Orthorhombic Pb2SSe from first principles

The starting structure is that of PbS (Cmcm), with 1/2 of the S replaced by Se in one ordered arrangement.

We optimised the atoms and lattice with plane-wave rev-vdW-DF2 in Quantum ESPRESSO, keeping the symmetry. We then ran the hybrid HSE06@PBE (GPAW) and r2SCAN+rVV10 (VASP) on the result.

Computing times, on virtual CPUs of a shared server
Method | k-points | One run
rev-vdW-DF2 (Quantum ESPRESSO) | 8×9×9 | 3.2 min on 8 CPUs
r2SCAN+rVV10 (VASP) | 8×9×9 | not given
HSE06@PBE (GPAW) | 5×5×5 | not given
One run is the wall time to compute the 4-atom cell from scratch, at fixed geometry with those k-points, plus any analysis of its bands, orbitals and charges, which differs between methods.

A machine-learned potential finds that this structure, once disturbed, distorts and gains at least 36 meV per atom. The HSE06@PBE k-mesh misses a band edge, which was reached by a step of 0.27 eV along the rev-vdW-DF2 bands. Spin-orbit coupling is left out of the properties listed below, though the crystal holds Pb. The formation energy's elemental references include the S8 molecule.

{"space_group": "Amm2 (No. 38)", "abc_angstrom": [4.366, 4.208, 11.848], "angles": [90, 90, 90], "sites": [["S", "2a", 0, 0, 0.3599], ["Se", "2b", 0.5, 0, 0.6349], ["Pb", "2b", 0.5, 0, 0.8739], ["Pb", "2a", 0, 0, 0.1314]]}

The polar vibrations of monochalcogenides of Ge, Sn or Pb are sensitive to the pseudopotential, the basis and, with a narrow gap or none, the k-mesh. Under one functional, two programs can differ on them by tens of cm⁻¹, and even on whether the cell is stable, so a difference between methods needn't come from the functional. At 0 K, local-orbital LDA in the program SIESTA finds almost no stiffness against one strain.

Property | Method and value
Band gap (eV) | rev-vdW-DF2 gives 0.77, HSE06@PBE gives 1.25, r2SCAN+rVV10 gives 1.09
Formation energy (eV/atom) | rev-vdW-DF2 gives −0.575
Volume per atom (Å³) | rev-vdW-DF2 gives 27.21
Harmonic-mean hole mass (m_e) | r2SCAN+rVV10 gives 0.22

In rev-vdW-DF2 the gap is indirect; the valence edge is mainly Se p and Pb s; the conduction edge is mainly Pb p.

A sample of this composition has been made, with a cell that fits Fm-3m (Safrani et al., 2015).